Relaxed structures: Ni3TeO6

In Ni3TeO6, every Ni atom was replaced by Fe or Pt. Each began in the structure of Ni3TeO6, and the atoms and the lattice relaxed within its symmetry.

Fe3TeO6 (R3), spin-polarized, relaxed in PBE (VASP):
{"group": "R3", "cell": {"a": 5.294, "c": 14.032}, "sites": [["Fe", "3a", 0, 0, 0.0102], ["Fe", "3a", 0, 0, 0.2195], ["Fe", "3a", 0, 0, 0.5039], ["O", "9b", 0.0102, 0.3087, 0.6149], ["O", "9b", 0.0277, 0.6372, 0.7791], ["Te", "3a", 0, 0, 0.716]]}

Pt3TeO6 (R3), unstable to distortion according to a learned potential, relaxed in PBE (VASP):
{"group": "R3", "cell": {"a": 5.203, "c": 17.464}, "sites": [["O", "9b", 0.0009, 0.6722, 0.5362], ["O", "9b", 0.0458, 0.337, 0.4016], ["Pt", "3a", 0, 0, 0.0139], ["Pt", "3a", 0, 0, 0.4692], ["Pt", "3a", 0, 0, 0.8026], ["Te", "3a", 0, 0, 0.2696]]}

Pt3TeO6 (R3), held on the lattice of Ni3TeO6, relaxed in PBE (VASP):
{"group": "R3", "cell": {"a": 5.143, "c": 13.959}, "sites": [["O", "9b", 0.011, 0.6109, 0.7747], ["O", "9b", 0.0676, 0.3445, 0.2888], ["Pt", "3a", 0, 0, 0.2038], ["Pt", "3a", 0, 0, 0.5296], ["Pt", "3a", 0, 0, 0.9482], ["Te", "3a", 0, 0, 0.7594]]}
